Tetragonal LiCoOsO4 from first principles

The starting structure is that of LiZnNbO4 (P4122), with Zn replaced by Co, and Nb replaced by Os.

VASP relaxed the atoms and the lattice in PBE+U, with PBE PAW potentials (Li_sv, O, Co, Os), a 520 eV cutoff, Gaussian smearing of 0.05 eV, U = 3.32 eV on Co d and 4×4×3 k-points along the computed cell's own vectors. r2SCAN was run once at that geometry, with no U, from the same starting spins. The spins are collinear and spin–orbit coupling is left out, so no moment has an orbital part. An atom's moment is the part within a sphere round it, so the atoms' moments needn't add up to the cell's. In a test, such moments on V to Ni lay typically 0.2 to 0.4 μB from measured ordered moments. In a test, a search of spin orders like the one below ended with antiparallel spins for three in four known antiferromagnets, and with parallel ones for seven in eight ferromagnets.

Computing times, on virtual CPUs of a shared Intel Xeon server
Method | k-points | Work | Runs | Total CPU time
PBE+U (VASP) | 4×4×3 | 1 cell of 28 atoms, relaxed | 7 | 12 h
r2SCAN (VASP) | 4×4×3 | 1 cell of 28 atoms, fixed geometry | 1 | 3.6 h
A total includes any relaxation, mostly from another method's geometry, and further runs for band edges, spin states, other properties or references, whose cells and meshes can differ.

A machine-learned potential finds that the relaxed structure, once disturbed, distorts and gains about 9 meV per atom or more. In a metal, r2SCAN tends to overstate moments. The PBE+U formation energy is against the pure elements, each relaxed by the same method but with no U on Co. It includes the fitted corrections of Wang et al. (2021) that the Materials Project uses: −0.687 eV for each O and −1.638 eV for each Co. In a test on known compounds, such values lay typically 0.05 eV per atom from measured enthalpies, and over 0.18 in one case of ten. It doesn't show whether the crystal is stable against other compounds.

Net spin moment of the 28-atom cell: PBE+U gives 0.03 μB, r2SCAN gives 12.27 μB
Formation energy: PBE+U gives −1.603 eV/atom
Volume: PBE+U gives 10.98 Å³ per atom

In PBE+U the state given has antiparallel spins that cancel, and no gap or one of under 0.1 eV. Its spins started with sizes of 4 μB on Co and 1 μB on Os. The crystal was first relaxed from a start with parallel spins, and two other patterns of signs were then tried at that geometry. The first state is the one given. The nearest other had antiparallel spins that cancel, and lay 188 meV per atom of Co or Os above it. An order that wasn't tried may lie lower. The relaxation kept the symmetry of the atoms and their starting spins. Any distortions of under 0.02 Å were then averaged out. r2SCAN reached another spin state than PBE+U did.

The crystal is tetragonal, P4122 (No. 91), with a = 6.022 Å, c = 8.477 Å. These and the sites are of the conventional cell, and the computed one has 28 atoms.

Element | Site | Position | Spin moment in PBE+U (μB) | Spin moment in r2SCAN (μB)
Li | 4a | 0, 0.7718, 0 | 0.00 | 0.00
O | 8d | 0.0205, 0.2655, 0.2473 | −0.16 | 0.06
O | 8d | 0.2630, 0.5169, 0.0147 | −0.09 | 0.09
Co | 4c | 0.7491, 0.2509, 0.1250 | 2.52 | 2.58
Os | 4b | 1/2, 0.7664, 0 | −1.91 | 0.07